Relaxed structures: Ta2Nb3N5

The amount of C in Ta2Nb3N5 was varied, by putting it in place of one N atom (site 1 of 3) in cells of 20 and 10 atoms. In each cell the atoms and the lattice relaxed.

C substituting for N (site 1 of 3) in Ta2Nb3N5 (Amm2), 10% C, relaxed in PBE (VASP):
20
Lattice="-5.7672 0 0 2.8836 0.0002 5.1412 0 7.4123 2.5709" pbc="T T T"
N 0 0.001 1.388
N 0 2.946 1.38
N -2.884 2.963 1.39
Ta -4.331 1.483 2.233
Ta -1.437 1.483 2.233
Nb -4.326 4.447 2.229
Nb -1.442 4.447 2.229
N -2.884 1.484 3.921
C 0 1.485 3.931
N -2.884 4.471 3.943
N 0 4.473 3.952
N -2.884 7.397 3.967
Nb -1.438 2.966 4.799
Nb 1.438 2.966 4.799
Ta -1.442 5.93 4.801
Ta 1.442 5.93 4.801
N -2.884 5.922 6.482
N 0 5.922 6.491
Nb -1.439 7.411 7.361
Nb 1.439 7.411 7.361

C substituting for N (site 1 of 3) in Ta2Nb3N5 (Amm2), 20% C, relaxed in PBE (VASP):
10
Lattice="-2.8791 0 0 0 0.0002 -5.1569 0 -7.4386 -2.5781" pbc="T T T"
N 0 -4.465 -6.343
Ta -1.44 -5.949 -5.492
Nb -1.44 -2.977 -5.501
C 0 -5.949 -3.79
N 0 -2.944 -3.78
N 0 -0.016 -3.757
Nb -1.44 -4.46 -2.925
Ta -1.44 -1.486 -2.921
N 0 -1.502 -1.234
Nb -1.44 -0.004 -0.354
